Relaxed structures: BaNbP2

In BaNbP2, every P atom was replaced by As or Sb. Each began in the structure of BaNbP2, and the atoms and the lattice relaxed within its symmetry.

BaNbAs2 (R-3m), relaxed in PBEsol:
{"group": "R-3m", "cell": {"a": 3.853, "c": 22.096}, "sites": [["As", "6c", 0, 0, 0.2323], ["Ba", "3a", 0, 0, 0], ["Nb", "3b", 0, 0, 0.5]]}

BaNbSb2 (R-3m), relaxed in PBEsol:
{"group": "R-3m", "cell": {"a": 4.093, "c": 23.762}, "sites": [["Ba", "3a", 0, 0, 0], ["Nb", "3b", 0, 0, 0.5], ["Sb", "6c", 0, 0, 0.2326]]}

BaNbAs2 (R-3m), held on the lattice of BaNbP2, relaxed in r2SCAN:
{"group": "R-3m", "cell": {"a": 3.799, "c": 21.682}, "sites": [["As", "6c", 0, 0, 0.233], ["Ba", "3a", 0, 0, 0], ["Nb", "3b", 0, 0, 0.5]]}

BaNbAs2 (R-3m), held on the lattice of BaNbP2, relaxed in PBEsol:
{"group": "R-3m", "cell": {"a": 3.73, "c": 21.507}, "sites": [["As", "6c", 0, 0, 0.2338], ["Ba", "3a", 0, 0, 0], ["Nb", "3b", 0, 0, 0.5]]}
